Relaxed structures: AlBN2

In AlBN2, every N atom was replaced by P or As. Each began in the structure of AlBN2, and the atoms and the lattice relaxed within its symmetry.

AlBN2 (P3m1), unstable to distortion according to a learned potential, relaxed in rVV10 (VASP):
{"group": "P3m1", "cell": {"a": 2.876, "c": 12.698}, "sites": [["Al", "1a", 0, 0, 0.4968], ["Al", "1b", "1/3", "2/3", 0.7402], ["B", "1a", 0, 0, 0.0002], ["B", "1b", "1/3", "2/3", 0.2431], ["N", "1b", "1/3", "2/3", 0.0028], ["N", "1b", "1/3", "2/3", 0.5133], ["N", "1c", "2/3", "1/3", 0.2457], ["N", "1c", "2/3", "1/3", 0.7578]]}

AlBP2 (P3m1), unstable to distortion according to a learned potential, relaxed in rVV10 (VASP):
{"group": "P3m1", "cell": {"a": 3.41, "c": 12.27}, "sites": [["Al", "1a", 0, 0, 0.5474], ["Al", "1b", "1/3", "2/3", 0.7927], ["B", "1a", 0, 0, 0.0188], ["B", "1b", "1/3", "2/3", 0.2831], ["P", "1b", "1/3", "2/3", 0.4442], ["P", "1b", "1/3", "2/3", 0.9891], ["P", "1c", "2/3", "1/3", 0.2322], ["P", "1c", "2/3", "1/3", 0.6924]]}

AlBAs2 (P3m1), unstable to distortion according to a learned potential, relaxed in rVV10 (VASP) (doubtful):
{"group": "P3m1", "cell": {"a": 3.602, "c": 12.895}, "sites": [["Al", "1a", 0, 0, 0.5467], ["Al", "1b", "1/3", "2/3", 0.792], ["As", "1b", "1/3", "2/3", 0.4446], ["As", "1b", "1/3", "2/3", 0.9883], ["As", "1c", "2/3", "1/3", 0.2279], ["As", "1c", "2/3", "1/3", 0.6924], ["B", "1a", 0, 0, 0.0253], ["B", "1b", "1/3", "2/3", 0.2829]]}
